Relaxed structures: ZrSnPtS6

Sheets with different numbers of (001) layers were taken from layered ZrSnPtS6, stacked as in the bulk. Indices refer to the conventional cell of the ordered crystal (Cm). Each sheet stands free in vacuum, and its atoms and in-plane lattice relaxed.

A sheet of ZrSnPtS6 (Cm), 1 layer, relaxed in r2SCAN+rVV10:
9
Lattice="3.6168 0 0 -1.8084 9.1464 0 0 0 16.0824" pbc="T T F"
S 1.808 5.127 6.536
S 0 8.294 6.499
S 0 1.881 6.602
Pt 1.808 9.069 7.94
Sn 1.808 3.065 8.008
Zr 0 6.287 7.991
S 1.808 0.794 9.245
S 0 4.046 9.479
S 1.808 7.169 9.514

A sheet of ZrSnPtS6 (Cm), 1 layer, relaxed in rVV10:
9
Lattice="3.6705 0 0 -1.8352 9.2892 0 0 0 16.0824" pbc="T T F"
S 1.835 5.227 6.525
S 0 8.41 6.468
S 0 1.902 6.578
Pt 1.835 9.203 7.939
Sn 1.835 3.12 8.014
Zr 0 6.396 7.986
S 1.835 0.796 9.272
S 0 4.133 9.501
S 1.835 7.26 9.533

A sheet of ZrSnPtS6 (Cm), 2 layers, relaxed in r2SCAN+rVV10:
18
Lattice="3.6217 0 0 -1.8109 9.1414 0 0 0 21.8308" pbc="T T F"
S 0 8.291 6.445
S 0 1.883 6.532
S 1.811 5.148 6.483
Sn 1.811 3.074 7.933
Zr 0 6.295 7.948
Pt 1.811 9.075 7.883
S 1.811 0.813 9.178
S 0 4.045 9.409
S 1.811 7.179 9.472
S 0 8.202 12.321
S 0 1.787 12.376
S 1.811 5.081 12.361
Sn 1.811 2.99 13.779
Zr 0 6.22 13.837
Pt 1.811 8.988 13.75
S 1.811 0.738 15.039
S 0 3.95 15.265
S 1.811 7.109 15.354

A sheet of ZrSnPtS6 (Cm), 2 layers, relaxed in rVV10:
18
Lattice="3.6786 0 0 -1.8393 9.2921 0 0 0 21.8308" pbc="T T F"
S 1.839 5.248 6.514
S 0 8.415 6.458
S 0 1.905 6.555
Pt 1.839 9.217 7.929
Sn 1.839 3.127 7.986
Zr 0 6.409 7.977
S 1.839 0.816 9.251
S 0 4.135 9.475
S 1.839 7.269 9.529
S 0 1.802 12.288
S 1.839 5.199 12.318
S 0 8.31 12.256
Sn 1.839 3.047 13.721
Pt 1.839 9.13 13.703
Zr 0 6.335 13.816
S 1.839 0.752 15.011
S 0 4.029 15.231
S 1.839 7.219 15.347
